NbSi4GeC4 (Cm)

This crystal was derived from SnSi4Ge5 (Imm2; itself made from SiGe by substitution) by replacing 80% of the Ge by C in an ordered pattern, then replacing Sn by Nb.

How was it computed?
Structure relaxed by r2SCAN in a DFT program. Relaxed separately: the hybrid HSE06 and PBEsol.

Computing times, on virtual CPUs of a shared AMD EPYC server
Method | k-points | One run
r2SCAN | 10×7×10 | 3.2 min on 1 CPU
PBEsol | 10×7×10 | 2 min on 1 CPU
r2SCAN+SOC | 10×7×10 | 3.9 min on 2 CPUs
HSE06 | 10×7×10 | 2.3 min on 8 CPUs
One run is the wall time to compute the 10-atom cell from scratch, at fixed geometry with those k-points, plus any analysis of its bands, orbitals and charges, which differs between methods.

The formation energy's elemental references include diamond-cubic C. HSE06 tends to make a metal's bands too wide and its moments too large, so a GGA is often nearer to measurement. The density of states is a broadened average over interpolated bands, and can be 20% or more from the value at the Fermi level itself.

What does the calculation predict?
Property | r2SCAN | HSE06 | PBEsol
Formation energy (eV/atom) | 0.077 | 0.138 | 0.122
Volume per atom (Å³) | 12.64 | 12.55 | 12.55
Bulk modulus (GPa) | n/a | n/a | 174
Density of states at E_F (states/eV per atom) | 0.26 | 0.18 | 0.28
Shear modulus (GPa) | n/a | n/a | 85
Debye temperature from elasticity (K) | n/a | n/a | 633

It has no band gap in r2SCAN. It has none in HSE06 either. The tight-binding model GFN1-xTB disagrees on the density of states at E_F, giving 0.58 states/eV per atom.

What is known of its stability?
At 0 K, r2SCAN finds no imaginary vibration at the zone centre. In r2SCAN it is unstable against its elements.

Where are the atoms?
data_NbSi4GeC4
_symmetry_space_group_name_H-M 'Cm'
_symmetry_Int_Tables_number 8
_cell_length_a 17.251
_cell_length_b 3.119
_cell_length_c 4.859
_cell_angle_alpha 90
_cell_angle_beta 104.67
_cell_angle_gamma 90
loop_
_atom_site_label
_atom_site_fract_x
_atom_site_fract_y
_atom_site_fract_z
Si1 0.3981 0 0.3731
Si2 0.8165 0 0.7949
Si3 0.2067 0 0.3154
Si4 0.5797 0 0.5521
C1 0.4884 0 0.6787
C2 0.895 0 0.1433
C3 0.3108 0 0.5651
Ge1 0.6963 0 0.9422
C4 0.105 0 0.3772
Nb1 0.0034 0 0.008